Relaxed structures: In4Al3As4Sb3

One point defect at a time was put into In4Al3As4Sb3: Al vacancy (site 1 of 3); As vacancy (site 3 of 4); In vacancy (site 3 of 4). The perfect cell has 28 atoms. Its lattice was held, and the atoms relaxed.

A neutral Al vacancy (site 1 of 3) in In4Al3As4Sb3 (Imm2), 28-atom cell, relaxed in r2SCAN (VASP):
27
Lattice="-4.3397 -4.3245 0 4.3397 -4.3245 0 2.1698 -2.1623 21.4325" pbc="T T T"
In -2.17 -4.325 1.332
In 2.17 -4.325 1.334
As 2.17 -6.487 2.918
As 2.17 -2.162 2.918
In 0 -6.487 4.444
In 0 -2.162 4.448
As 0.001 -4.326 6.022
As 4.338 -4.323 6.022
In -2.17 -4.325 7.549
In 2.17 -4.325 7.554
Sb -2.17 -6.484 9.354
Sb 2.17 -6.49 9.354
Al 0 -6.487 10.908
Al 4.34 -6.487 10.908
As 0.009 -4.324 12.26
As 4.331 -4.325 12.26
Al 2.17 -8.649 13.585
Al 2.17 -4.325 13.635
Sb -2.169 -6.455 15.184
Sb 2.169 -6.518 15.184
In 0 -6.487 16.993
In 4.34 -6.487 16.989
Sb 0.285 -4.322 18.841
Sb 4.055 -4.327 18.841
Al 2.17 -8.649 20.082
As 2.171 -6.484 21.23
As 2.169 -2.165 21.23

A neutral Al vacancy (site 1 of 3) in In4Al3As4Sb3 (Imm2), 28-atom cell, relaxed in PBEsol (VASP):
27
Lattice="-4.3312 -4.3193 0 4.3312 -4.3193 0 2.1656 -2.1596 21.3253" pbc="T T T"
In -2.166 -4.319 1.278
In 2.166 -4.319 1.28
As -2.158 -6.478 2.859
As 2.158 -6.48 2.859
In 0 -6.479 4.4
In 0 -2.16 4.39
As 0.002 -4.317 5.971
As 4.329 -4.321 5.971
In -2.166 -4.319 7.499
In 2.166 -4.319 7.508
Sb -2.165 -6.474 9.302
Sb 2.165 -6.484 9.302
Al 0 -6.479 10.864
Al 4.331 -6.479 10.864
As 0.013 -4.319 12.221
As 4.318 -4.32 12.221
Al 2.166 -8.639 13.54
Al 2.166 -4.319 13.614
Sb 2.164 -6.521 15.161
Sb -2.164 -6.437 15.161
In 0 -6.479 16.965
In 4.331 -6.479 16.96
Sb 0.375 -4.316 18.818
Sb 3.956 -4.322 18.818
Al 2.166 -8.639 19.966
As 2.167 -6.416 21.043
As 2.164 -2.222 21.043

A neutral As vacancy (site 3 of 4) in In4Al3As4Sb3 (Imm2), 28-atom cell, spin-polarized, relaxed in r2SCAN (VASP):
27
Lattice="-4.3397 -4.3245 0 4.3397 -4.3245 0 2.1698 -2.1623 21.4325" pbc="T T T"
As -0.015 -8.564 0.089
As -0.016 -4.2 0.08
In -2.178 -4.172 1.66
In 2.147 -4.171 1.66
As -1.978 -6.319 3.254
As 1.947 -6.318 3.254
In -0.015 -1.525 4.184
In -0.015 -5.895 5.33
As -0.014 -8.496 6.146
In -2.03 -4.634 7.378
In 2.004 -4.634 7.379
Sb 2.198 -6.772 9.204
Sb 2.111 -2.446 9.204
Al -0.015 -6.708 10.733
Al -0.015 -2.298 10.801
As -0.016 -4.496 12.106
As 4.325 -4.473 12.161
Al 2.17 -8.775 13.486
Al 2.139 -4.45 13.484
Sb 2.158 -6.592 15.056
Sb 2.151 -2.27 15.057
In -0.015 -6.49 16.826
In 4.323 -6.48 16.832
Sb -0.009 -8.627 18.623
Sb -0.022 -4.305 18.615
Al 2.157 -8.571 20.193
Al 2.153 -4.232 20.166

A neutral As vacancy (site 3 of 4) in In4Al3As4Sb3 (Imm2), 28-atom cell, spin-polarized, relaxed in PBEsol (VASP):
27
Lattice="-4.3312 -4.3193 0 4.3312 -4.3193 0 2.1656 -2.1596 21.3253" pbc="T T T"
As -0.016 -8.553 0.106
As -0.016 -4.191 0.097
In -2.177 -4.174 1.672
In 2.143 -4.172 1.671
As -1.961 -6.318 3.259
As 1.929 -6.317 3.258
In -0.016 -1.511 4.167
In -0.016 -5.892 5.309
As -0.014 -8.477 6.134
In -1.998 -4.635 7.316
In 1.972 -4.635 7.319
Sb 2.196 -6.772 9.133
Sb 2.105 -2.451 9.133
Al -0.015 -6.702 10.659
Al -0.015 -2.283 10.735
As -0.016 -4.489 12.023
As 4.317 -4.462 12.096
Al 2.171 -8.761 13.412
Al 2.13 -4.441 13.409
Sb 2.157 -6.581 14.983
Sb 2.147 -2.265 14.985
In -0.013 -6.484 16.742
In 4.317 -6.471 16.75
Sb -0.007 -8.617 18.53
Sb -0.024 -4.302 18.519
Al 2.153 -8.557 20.104
Al 2.147 -4.224 20.07

A neutral In vacancy (site 3 of 4) in In4Al3As4Sb3 (Imm2), 28-atom cell, relaxed in r2SCAN (VASP):
27
Lattice="-4.3397 -4.3245 0 4.3397 -4.3245 0 2.1698 -2.1623 21.4325" pbc="T T T"
As -0.001 -8.64 0.081
As 0.001 -4.333 0.081
In -2.17 -4.325 1.695
In 2.17 -4.325 1.698
As 2.27 -6.489 3.206
As 2.07 -2.16 3.206
In 0 -6.487 4.609
As 4.343 -4.504 5.881
As -0.004 -4.145 5.881
In -2.17 -4.325 7.378
In 2.17 -4.325 7.368
Sb -2.148 -6.49 9.248
Sb 2.148 -6.484 9.248
Al 0 -6.487 10.818
Al 4.34 -6.487 10.786
As -0.001 -4.319 12.167
As 4.34 -4.33 12.167
Al 2.17 -8.649 13.505
Al 2.17 -4.325 13.505
Sb 2.171 -6.487 15.077
Sb 2.169 -2.162 15.077
In 0 -6.487 16.847
In 4.34 -6.487 16.851
Sb 0.001 -4.326 18.635
Sb 4.338 -4.323 18.635
Al 2.17 -8.649 20.208
Al 2.17 -4.325 20.211

A neutral In vacancy (site 3 of 4) in In4Al3As4Sb3 (Imm2), 28-atom cell, relaxed in PBEsol (VASP):
27
Lattice="-4.3312 -4.3193 0 4.3312 -4.3193 0 2.1656 -2.1596 21.3253" pbc="T T T"
As -0.001 -8.62 0.149
As 0.001 -4.338 0.149
In -2.166 -4.319 1.767
In 2.166 -4.319 1.77
As 2.381 -6.48 3.294
As 1.951 -2.158 3.294
In 0 -6.479 4.56
As 4.333 -4.579 5.742
As -0.002 -4.06 5.742
In -2.166 -4.319 7.258
In 2.166 -4.319 7.253
Sb -2.143 -6.48 9.135
Sb 2.143 -6.478 9.135
Al 0 -6.479 10.722
Al 4.331 -6.479 10.684
As 0 -4.312 12.076
As 4.331 -4.327 12.076
Al 2.166 -8.639 13.422
Al 2.166 -4.319 13.423
Sb -2.165 -6.478 15.008
Sb 2.165 -6.48 15.008
In 0 -6.479 16.786
In 4.331 -6.479 16.786
Sb 0.007 -4.32 18.567
Sb 4.324 -4.319 18.567
Al 2.166 -8.639 20.148
Al 2.166 -4.319 20.174
